PbGe3SSe3 (Pm)

This crystal was modelled from SnGe3SSe3 (Pm; itself made from GeSe by substitution) by replacing Sn by Pb.

Method
rev-vdW-DF2: plane-wave DFT (VASP), gave the structure
PBE0@PBE: hybrid DFT (GPAW), at the rev-vdW-DF2 geometry
LDA: plane-wave DFT (GPAW), at the rev-vdW-DF2 geometry

Computing times, on virtual CPUs of a shared server
Method | k-points | One run
rev-vdW-DF2 (VASP) | 8×9×3 | not given
LDA (GPAW) | 8×9×3 | 2.8 min on 2 CPUs
PBE0@PBE (GPAW) | 4×5×2 | 2.9 min on 2 CPUs
One run is the wall time to compute the 8-atom cell from scratch, at fixed geometry with those k-points, plus any analysis of its bands, orbitals and charges, which differs between methods.

Spin-orbit coupling is left out of the properties listed below, though the crystal holds Pb. The formation energy's elemental references include the S8 molecule.

Properties
Property | Method and value
Band gap (eV) | rev-vdW-DF2 gives 0.64, PBE0@PBE gives 1.65, LDA gives 0.56
Formation energy (eV/atom) | rev-vdW-DF2 gives −0.338
Volume per atom (Å³) | rev-vdW-DF2 gives 24.11
Harmonic-mean electron mass (m_e) | LDA gives 0.311
Harmonic-mean hole mass (m_e) | LDA gives 0.39

In rev-vdW-DF2 the gap is indirect; the valence edge is mainly Se p.

Structure
{"space_group": "Pm (No. 6)", "abc_angstrom": [4.422, 3.928, 11.103], "angles": [90, 90.44, 90], "sites": [["S", "1a", 0.5111, 0, 0.1477], ["Ge", "1b", 0.1653, 0.5, 0.1091], ["Ge", "1a", 0.8757, 0, 0.8917], ["Ge", "1a", 0.6153, 0, 0.3588], ["Se", "1b", 0.4885, 0.5, 0.8751], ["Se", "1a", 0.9439, 0, 0.6636], ["Se", "1b", 0.9996, 0.5, 0.3481], ["Pb", "1b", 0.4005, 0.5, 0.6059]]}

Pb has 6 Se at 2.89 to 3.36 Å.